Relaxed structures: BaMg2AgSi

Films of BaMg2AgSi with (100) faces were cut to different thicknesses. Each has the bulk's composition, and bare surfaces. Indices refer to the conventional cell of the ordered crystal (I4mm). The in-plane lattice was held at the bulk's, and all atoms relaxed.

BaMg2AgSi (I4mm), relaxed in r2SCAN+SOC:
{"group": "I4mm", "cell": {"a": 4.581, "c": 12.016}, "sites": [["Ag", "2a", 0, 0, 0.6145], ["Ba", "2a", 0, 0, 0.0008], ["Mg", "4b", 0, 0.5, 0.2632], ["Si", "2a", 0, 0, 0.3925]]}

The (100) surface of BaMg2AgSi (I4mm), 4.5 Å film, relaxed in r2SCAN:
10
Lattice="12.0218 0 0 0 4.5812 0 0 0 15.274" pbc="T T F"
Ba 6.959 2.291 5.883
Mg 2.178 0 6.026
Si 4.807 0 6.679
Ag 0.822 2.291 6.998
Mg 3.679 2.291 7.261
Mg 9.69 0 8.013
Ag 6.833 0 8.276
Si 10.817 2.291 8.595
Mg 8.188 2.291 9.248
Ba 0.948 0 9.391

The (100) surface of BaMg2AgSi (I4mm), 4.5 Å film, relaxed in PBEsol:
10
Lattice="11.811 0 0 0 4.5465 0 0 0 15.274" pbc="T T F"
Ba 6.876 2.273 5.85
Mg 2.075 0 6.068
Si 4.738 0 6.567
Ag 0.777 2.273 7.079
Mg 3.654 2.273 7.3
Mg 9.56 0 7.974
Ag 6.683 0 8.195
Si 10.644 2.273 8.707
Mg 7.98 2.273 9.206
Ba 0.97 0 9.424

The (100) surface of BaMg2AgSi (I4mm), 4.5 Å film, relaxed in r2SCAN+SOC:
10
Lattice="12.0176 0 0 0 4.5803 0 0 0 15.274" pbc="T T F"
Ba 6.958 2.29 5.889
Mg 2.177 0 6.022
Si 4.805 0 6.684
Ag 0.821 2.29 6.994
Mg 3.676 2.29 7.259
Mg 9.685 0 8.015
Ag 6.83 0 8.28
Si 10.814 2.29 8.59
Mg 8.186 2.29 9.252
Ba 0.95 0 9.385

The (100) surface of BaMg2AgSi (I4mm), 6.8 Å film, relaxed in r2SCAN:
15
Lattice="12.0218 0 0 0 4.5812 0 0 0 17.548" pbc="T T F"
Mg 9.416 0 6.446
Ag 1.267 2.291 6.542
Ba 6.081 2.291 6.54
Mg 2.978 0 6.649
Si 10.685 2.291 6.567
Si 4.798 0 8.774
Ag 7.421 0 8.774
Ba 12.019 0 8.774
Mg 3.153 2.291 8.774
Mg 9.164 2.291 8.774
Mg 2.978 0 10.899
Ag 1.267 2.291 11.006
Ba 6.081 2.291 11.008
Si 10.685 2.291 10.981
Mg 9.416 0 11.102

The (100) surface of BaMg2AgSi (I4mm), 6.8 Å film, relaxed in PBEsol:
15
Lattice="11.811 0 0 0 4.5465 0 0 0 17.548" pbc="T T F"
Mg 9.214 0 6.48
Mg 2.918 0 6.641
Ag 1.26 2.273 6.569
Ba 5.949 2.273 6.577
Si 10.532 2.273 6.59
Si 4.754 0 8.774
Ag 7.308 0 8.774
Ba 11.805 0 8.774
Mg 3.096 2.273 8.774
Mg 8.99 2.273 8.774
Mg 2.918 0 10.907
Ag 1.26 2.273 10.979
Ba 5.949 2.273 10.971
Si 10.532 2.273 10.958
Mg 9.214 0 11.068

The (100) surface of BaMg2AgSi (I4mm), 6.8 Å film, relaxed in r2SCAN+SOC:
15
Lattice="12.0176 0 0 0 4.5803 0 0 0 17.548" pbc="T T F"
Mg 9.412 0 6.449
Ag 1.267 2.29 6.543
Ba 6.079 2.29 6.541
Mg 2.976 0 6.649
Si 10.683 2.29 6.568
Si 4.797 0 8.774
Ag 7.418 0 8.774
Ba 12.015 0 8.774
Mg 3.151 2.29 8.774
Mg 9.16 2.29 8.774
Mg 2.976 0 10.899
Ag 1.267 2.29 11.005
Ba 6.079 2.29 11.007
Si 10.683 2.29 10.98
Mg 9.412 0 11.099

The (100) surface of BaMg2AgSi (I4mm), 9.1 Å film, relaxed in r2SCAN:
20
Lattice="12.0218 0 0 0 4.5812 0 0 0 19.822" pbc="T T F"
Ba 6.256 2.291 6.492
Mg 2.832 0 6.572
Mg 9.4 0 6.559
Ag 1.127 2.291 6.583
Si 10.586 2.291 6.784
Si 4.855 0 8.417
Mg 3.19 2.291 8.592
Ag 7.514 0 8.81
Ba 11.986 0 8.902
Mg 9.197 2.291 9.059
Mg 3.186 0 10.763
Ba 5.975 2.291 10.92
Ag 1.503 2.291 11.012
Mg 9.2 0 11.23
Si 10.866 2.291 11.405
Si 4.575 0 13.038
Ag 7.138 0 13.239
Mg 8.843 2.291 13.25
Ba 0.245 0 13.33
Mg 3.389 2.291 13.263

The (100) surface of BaMg2AgSi (I4mm), 9.1 Å film, relaxed in PBEsol:
20
Lattice="11.811 0 0 0 4.5465 0 0 0 19.822" pbc="T T F"
Ba 6.11 2.273 6.528
Mg 2.798 0 6.579
Mg 9.202 0 6.573
Ag 1.131 2.273 6.607
Si 10.433 2.273 6.79
Si 4.797 0 8.456
Mg 3.125 2.273 8.631
Ag 7.374 0 8.809
Ba 11.77 0 8.896
Mg 9.028 2.273 9.046
Mg 3.122 0 10.777
Ba 5.865 2.273 10.926
Ag 1.469 2.273 11.013
Mg 9.03 0 11.191
Si 10.703 2.273 11.366
Si 4.527 0 13.033
Ag 7.037 0 13.215
Mg 3.296 2.273 13.249
Mg 8.703 2.273 13.243
Ba 0.205 0 13.294

The (100) surface of BaMg2AgSi (I4mm), 9.1 Å film, relaxed in r2SCAN+SOC:
20
Lattice="12.0176 0 0 0 4.5803 0 0 0 19.822" pbc="T T F"
Ba 6.253 2.29 6.492
Mg 2.831 0 6.572
Mg 9.397 0 6.559
Ag 1.127 2.29 6.584
Si 10.585 2.29 6.783
Si 4.853 0 8.418
Mg 3.188 2.29 8.594
Ag 7.51 0 8.809
Ba 11.982 0 8.903
Mg 9.193 2.29 9.057
Mg 3.185 0 10.765
Ba 5.973 2.29 10.919
Ag 1.502 2.29 11.013
Mg 9.196 0 11.228
Si 10.861 2.29 11.404
Si 4.576 0 13.039
Ag 7.136 0 13.238
Mg 8.839 2.29 13.25
Ba 0.244 0 13.33
Mg 3.388 2.29 13.263
